Relaxed structures: CsPbBr3

In CsPbBr3, every Pb atom was replaced by Ge, Sn or Ba. Each began in the structure of CsPbBr3, and the atoms and the lattice relaxed within its symmetry.

CsPbBr3 (R-3c), relaxed in r2SCAN+rVV10:
{"group": "R-3c", "cell": {"a": 8.402, "c": 19.491}, "sites": [["Br", "18e", 0, 0.4328, 0.25], ["Cs", "6a", 0, 0, 0.25], ["Pb", "6b", 0, 0, 0]]}

CsPbBr3 (R-3c), relaxed in B3LYP:
{"group": "R-3c", "cell": {"a": 8.591, "c": 20.539}, "sites": [["Br", "18e", 0, 0.4353, 0.25], ["Cs", "6a", 0, 0, 0.25], ["Pb", "6b", 0, 0, 0]]}

CsGeBr3 (Pm-3m), unstable to distortion according to a learned potential, relaxed in HSE06:
{"group": "Pm-3m", "cell": {"a": 5.568}, "sites": [["Br", "3d", 0, 0, 0.5], ["Cs", "1b", 0.5, 0.5, 0.5], ["Ge", "1a", 0, 0, 0]]}

CsGeBr3 (Pm-3m), unstable to distortion according to a learned potential, relaxed in PBEsol:
{"group": "Pm-3m", "cell": {"a": 5.472}, "sites": [["Br", "3d", 0, 0, 0.5], ["Cs", "1b", 0.5, 0.5, 0.5], ["Ge", "1a", 0, 0, 0]]}

CsGeBr3 (Pm-3m), unstable to distortion according to a learned potential, relaxed in r2SCAN:
{"group": "Pm-3m", "cell": {"a": 5.542}, "sites": [["Br", "3d", 0, 0, 0.5], ["Cs", "1b", 0.5, 0.5, 0.5], ["Ge", "1a", 0, 0, 0]]}

CsGeBr3 (Pm-3m), unstable to distortion according to a learned potential, relaxed in r2SCAN+rVV10:
{"group": "Pm-3m", "cell": {"a": 5.492}, "sites": [["Br", "3d", 0, 0, 0.5], ["Cs", "1b", 0.5, 0.5, 0.5], ["Ge", "1a", 0, 0, 0]]}

CsGeBr3 (Pm-3m), unstable to distortion according to a learned potential, relaxed in B3LYP:
{"group": "Pm-3m", "cell": {"a": 5.687}, "sites": [["Br", "3d", 0, 0, 0.5], ["Cs", "1b", 0.5, 0.5, 0.5], ["Ge", "1a", 0, 0, 0]]}

CsSnBr3 (R-3c), relaxed in HSE06:
{"group": "R-3c", "cell": {"a": 8.307, "c": 20.014}, "sites": [["Br", "18e", 0, 0.4542, 0.25], ["Cs", "6a", 0, 0, 0.25], ["Sn", "6b", 0, 0, 0]]}

CsSnBr3 (R-3c), relaxed in PBEsol:
{"group": "R-3c", "cell": {"a": 8.19, "c": 19.572}, "sites": [["Br", "18e", 0, 0.4504, 0.25], ["Cs", "6a", 0, 0, 0.25], ["Sn", "6b", 0, 0, 0]]}

CsSnBr3 (R-3c), relaxed in r2SCAN:
{"group": "R-3c", "cell": {"a": 8.276, "c": 19.877}, "sites": [["Br", "18e", 0, 0.4564, 0.25], ["Cs", "6a", 0, 0, 0.25], ["Sn", "6b", 0, 0, 0]]}

CsSnBr3 (R-3c), relaxed in r2SCAN+rVV10:
{"group": "R-3c", "cell": {"a": 8.221, "c": 19.561}, "sites": [["Br", "18e", 0, 0.4523, 0.25], ["Cs", "6a", 0, 0, 0.25], ["Sn", "6b", 0, 0, 0]]}

CsSnBr3 (R-3c), relaxed in B3LYP:
{"group": "R-3c", "cell": {"a": 8.46, "c": 20.389}, "sites": [["Br", "18e", 0, 0.4486, 0.25], ["Cs", "6a", 0, 0, 0.25], ["Sn", "6b", 0, 0, 0]]}

CsBaBr3 (R-3c), unstable to distortion according to a learned potential, relaxed in PBEsol:
{"group": "R-3c", "cell": {"a": 8.731, "c": 20.282}, "sites": [["Ba", "6b", 0, 0, 0], ["Br", "18e", 0, 0.4061, 0.25], ["Cs", "6a", 0, 0, 0.25]]}

CsBaBr3 (R-3c), unstable to distortion according to a learned potential, relaxed in r2SCAN:
{"group": "R-3c", "cell": {"a": 8.863, "c": 20.569}, "sites": [["Ba", "6b", 0, 0, 0], ["Br", "18e", 0, 0.4084, 0.25], ["Cs", "6a", 0, 0, 0.25]]}

CsBaBr3 (R-3c), unstable to distortion according to a learned potential, relaxed in r2SCAN+rVV10:
{"group": "R-3c", "cell": {"a": 8.834, "c": 19.956}, "sites": [["Ba", "6b", 0, 0, 0], ["Br", "18e", 0, 0.4045, 0.25], ["Cs", "6a", 0, 0, 0.25]]}

CsBaBr3 (R-3c), unstable to distortion according to a learned potential, relaxed in B3LYP:
{"group": "R-3c", "cell": {"a": 8.952, "c": 21.481}, "sites": [["Ba", "6b", 0, 0, 0], ["Br", "18e", 0, 0.4108, 0.25], ["Cs", "6a", 0, 0, 0.25]]}

CsBaBr3 (R-3c), held on the lattice of CsPbBr3, relaxed in HSE06:
{"group": "R-3c", "cell": {"a": 8.456, "c": 20.117}, "sites": [["Ba", "6b", 0, 0, 0], ["Br", "18e", 0, 0.4035, 0.25], ["Cs", "6a", 0, 0, 0.25]]}

CsBaBr3 (R-3c), held on the lattice of CsPbBr3, relaxed in PBEsol:
{"group": "R-3c", "cell": {"a": 8.352, "c": 19.589}, "sites": [["Ba", "6b", 0, 0, 0], ["Br", "18e", 0, 0.4008, 0.25], ["Cs", "6a", 0, 0, 0.25]]}

CsBaBr3 (R-3c), held on the lattice of CsPbBr3, relaxed in r2SCAN:
{"group": "R-3c", "cell": {"a": 8.444, "c": 19.908}, "sites": [["Ba", "6b", 0, 0, 0], ["Br", "18e", 0, 0.4031, 0.25], ["Cs", "6a", 0, 0, 0.25]]}

CsBaBr3 (R-3c), held on the lattice of CsPbBr3, relaxed in r2SCAN+rVV10:
{"group": "R-3c", "cell": {"a": 8.402, "c": 19.489}, "sites": [["Ba", "6b", 0, 0, 0], ["Br", "18e", 0, 0.4006, 0.25], ["Cs", "6a", 0, 0, 0.25]]}

CsBaBr3 (R-3c), held on the lattice of CsPbBr3, relaxed in B3LYP:
{"group": "R-3c", "cell": {"a": 8.59, "c": 20.548}, "sites": [["Ba", "6b", 0, 0, 0], ["Br", "18e", 0, 0.4045, 0.25], ["Cs", "6a", 0, 0, 0.25]]}
